Relaxed structures: Au3Sn2

Films of Au3Sn2 were cut with (010) or (100) faces. Each has the bulk's composition, and bare surfaces. The in-plane lattice was held at the bulk's, and all atoms relaxed.

Au3Sn2 (Fdd2), relaxed in PBEsol (GPAW):
{"group": "Fdd2", "cell": {"a": 8.644, "b": 13.916, "c": 6.856}, "sites": [["Au", "8a", 0, 0, 0.0011], ["Au", "16b", 0.0259, 0.1015, 0.3799], ["Sn", "16b", 0.0656, 0.2057, 0.9233]]}

The (100) surface of Au3Sn2 (Fdd2), 8.6 Å film, relaxed in r2SCAN (VASP):
20
Lattice="6.941 0 0 -3.4705 7.0253 0 0 0 20.6106" pbc="T T F"
Sn -1.187 6.489 6.822
Sn 4.839 1.11 7.008
Au 4.884 3.86 7.099
Au 0.583 4.292 7.542
Au 0.626 1.529 7.61
Au 2.951 5.94 7.852
Sn 2.791 3.187 8.648
Au 0.271 6.525 9.276
Au 5.327 1.662 9.913
Sn 1.231 0.532 10.201
Sn -0.504 4.045 10.409
Au 3.592 5.175 10.698
Au 2.006 3.013 11.335
Sn 1.056 6.7 11.962
Au 4.687 2.427 12.758
Au -1.11 5.042 13
Au 2.319 0.779 13.069
Au 6.619 0.348 13.511
Sn 3.104 4.622 13.602
Sn 0.548 2.976 13.788

The (100) surface of Au3Sn2 (Fdd2), 8.6 Å film, relaxed in PBEsol (GPAW):
20
Lattice="6.8565 0 0 -3.4283 6.9596 0 0 0 20.6106" pbc="T T F"
Sn 4.711 0.9 6.863
Sn -1.362 6.333 6.892
Au 5.024 3.597 7.367
Au 0.558 1.641 7.542
Au 0.732 4.395 7.484
Au 2.963 5.973 8.121
Sn 2.779 3.159 8.714
Au 0.184 6.524 9.263
Au 5.301 1.671 9.773
Sn 1.154 0.605 10.175
Sn -0.561 4.085 10.436
Au 3.587 5.151 10.838
Au 1.898 3.044 11.347
Sn 1.065 6.639 11.897
Au 4.677 2.493 12.489
Au 2.446 0.915 13.127
Au -1.156 5.12 13.069
Au 6.738 0.117 13.244
Sn 0.352 2.854 13.719
Sn 2.997 4.38 13.747
